Relaxed structures: CrMo3C2N2

Films of CrMo3C2N2 with (11-20) faces were cut to different thicknesses. Each has the bulk's composition, and bare surfaces. Indices refer to the conventional cell of the ordered crystal (P-3m1). The in-plane lattice was held at the bulk's, and all atoms relaxed.

CrMo3C2N2 (P-3m1), relaxed in PBEsol (Quantum ESPRESSO) (doubtful):
{"group": "P-3m1", "cell": {"a": 2.823, "c": 11.001}, "sites": [["C", "2d", "1/3", "2/3", 0.1161], ["Cr", "1a", 0, 0, 0], ["Mo", "1b", 0, 0, 0.5], ["Mo", "2c", 0, 0, 0.242], ["N", "2d", "1/3", "2/3", 0.3689]]}

The (11-20) surface of CrMo3C2N2 (P-3m1), 4.2 Å film, spin-polarized, relaxed in PBEsol (Quantum ESPRESSO):
24
Lattice="11.0011 0 0 0 4.8901 0 0 0 15.8263" pbc="T T F"
N 6.872 0.909 6.587
C 9.773 0.938 6.597
Mo 8.311 2.304 6.6
Mo 2.69 2.586 6.6
C 1.228 3.952 6.597
N 4.129 3.981 6.587
Cr 0 2.445 6.735
Mo 5.501 2.445 6.677
Cr 0 0 7.913
Mo 2.68 0 7.913
Mo 5.501 0 7.913
Mo 8.321 0 7.913
C 1.301 1.603 7.913
N 4.072 1.587 7.913
N 6.929 3.303 7.913
C 9.7 3.287 7.913
Cr 0 2.445 9.091
Mo 5.501 2.445 9.149
N 6.872 0.909 9.239
C 9.773 0.938 9.23
Mo 8.311 2.304 9.226
Mo 2.69 2.586 9.226
C 1.228 3.952 9.23
N 4.129 3.981 9.239

The (11-20) surface of CrMo3C2N2 (P-3m1), 5.7 Å film, relaxed in PBEsol (Quantum ESPRESSO) (doubtful):
32
Lattice="11.0011 0 0 0 4.8901 0 0 0 17.2395" pbc="T T F"
N 6.864 0.931 6.571
C 9.792 0.959 6.59
Mo 8.327 2.331 6.614
Mo 2.674 2.559 6.614
C 1.209 3.931 6.59
N 4.137 3.959 6.571
Mo 5.501 2.445 6.772
Cr 0 2.445 6.873
Cr 0 0 7.759
Mo 5.501 0 7.855
Mo 8.32 0.026 7.866
C 1.309 1.583 7.904
N 4.035 1.576 7.905
N 6.966 3.314 7.905
C 9.693 3.307 7.904
Mo 2.681 4.864 7.866
N 6.966 0.869 9.334
C 9.693 0.862 9.335
C 1.309 4.028 9.335
N 4.035 4.021 9.334
Mo 2.681 2.419 9.373
Mo 5.501 2.445 9.385
Mo 8.32 2.471 9.373
Cr 0 2.445 9.481
Cr 0 0 10.367
Mo 5.501 0 10.467
Mo 2.674 0.114 10.625
C 1.209 1.486 10.65
C 9.792 3.404 10.65
Mo 8.327 4.776 10.625
N 4.137 1.514 10.669
N 6.864 3.376 10.669

The (11-20) surface of CrMo3C2N2 (P-3m1), 7.1 Å film, relaxed in PBEsol (Quantum ESPRESSO) (doubtful):
40
Lattice="11.0011 0 0 0 4.8901 0 0 0 18.6527" pbc="T T F"
N 6.88 0.936 6.578
C 9.776 0.964 6.581
Mo 8.31 2.341 6.571
Mo 2.691 2.549 6.571
C 1.225 3.927 6.581
N 4.121 3.954 6.578
Mo 5.501 2.445 6.708
Cr 0 2.445 6.801
Cr 0 0 7.748
Mo 5.501 0 7.864
Mo 8.338 0.015 7.881
C 1.29 1.603 7.912
N 4.043 1.593 7.9
N 6.958 3.297 7.9
C 9.711 3.287 7.912
Mo 2.663 4.875 7.881
N 6.948 0.819 9.326
C 9.709 0.814 9.326
Cr 0 2.445 9.326
Mo 2.682 2.435 9.326
Mo 5.501 2.445 9.326
Mo 8.319 2.455 9.326
C 1.292 4.076 9.326
N 4.053 4.071 9.326
C 1.29 1.603 10.741
C 9.711 3.287 10.741
Mo 5.501 0 10.788
Mo 8.338 0.015 10.771
N 4.043 1.593 10.753
N 6.958 3.297 10.753
Mo 2.663 4.875 10.771
Cr 0 0 10.905
Cr 0 2.445 11.851
Mo 5.501 2.445 11.945
N 6.88 0.936 12.075
C 9.776 0.964 12.072
Mo 8.31 2.341 12.082
Mo 2.691 2.549 12.082
C 1.225 3.927 12.072
N 4.121 3.954 12.075
